Crystal record: CsVF4 (P-62m)

The starting structure is that of CsCrF4 (P-62m), with Cr replaced by V.

How was it computed?
We optimised the atoms and lattice with plane-wave PBEsol, keeping the symmetry. For comparison we relaxed it with the machine-learned potential PET-OMat-S.

Computing times, on virtual CPUs of a shared Intel Xeon (Granite Rapids) server
Method | k-points | One run
PBEsol | 4×4×8 | 2 min on 4 CPUs
HSE03 | 2×2×4 | 6.3 min on 4 CPUs
PET-OMat-S | n/a | under 1 s on 1 CPU
One run is the wall time to compute the 18-atom cell from scratch, at fixed geometry with those k-points, plus any analysis of its bands, orbitals and charges, which differs between methods.

The density of states is a broadened average over interpolated bands, and can be 20% or more from the value at the Fermi level itself. PBEsol often misses the gap of magnetic compounds like this one. Bulk CsVF4 was computed with parallel spins. At its relaxed geometry under PBEsol, one antiparallel start ends about 50 meV per magnetic atom higher, and no other order was tried.

Where are the atoms?
The crystal is hexagonal (P-62m). Its primitive cell in POSCAR format:
CsVF4
1.0
9.6049 0 0
-4.8024 8.3181 0
0 0 3.8931
F V Cs
12 3 3
Direct
0.1636 0.4439 0
0.5561 0.7198 0
0.2802 0.8364 0
0.8364 0.2802 0
0.7198 0.5561 0
0.4439 0.1636 0
0.8352 0 0
0.1648 0.1648 0
0 0.8352 0
0.2252 0 0.5
0.7748 0.7748 0.5
0 0.2252 0.5
0 0.2279 0
0.7721 0.7721 0
0.2279 0 0
0 0.5723 0.5
0.4277 0.4277 0.5
0.5723 0 0.5

What does the calculation predict?
Formation energy (eV/atom): PBEsol gives −2.903
Spin moment per atom (μB): PBEsol gives 0.33
Volume per atom (Å³): PBEsol gives 17.28, PET-OMat-S gives 18.93
Bulk modulus (GPa): PET-OMat-S gives 27
Density of states within 0.4 eV of E_F (states/eV per atom): PBEsol gives 0.48

It has no band gap in PBEsol, and the states at the Fermi level are mainly V d. r2SCAN in a DFT program has no result, as its electronic state failed the program's own checks.

What is known of its stability?
At 0 K, PET-OMat-S finds a vibration that is very soft or unstable.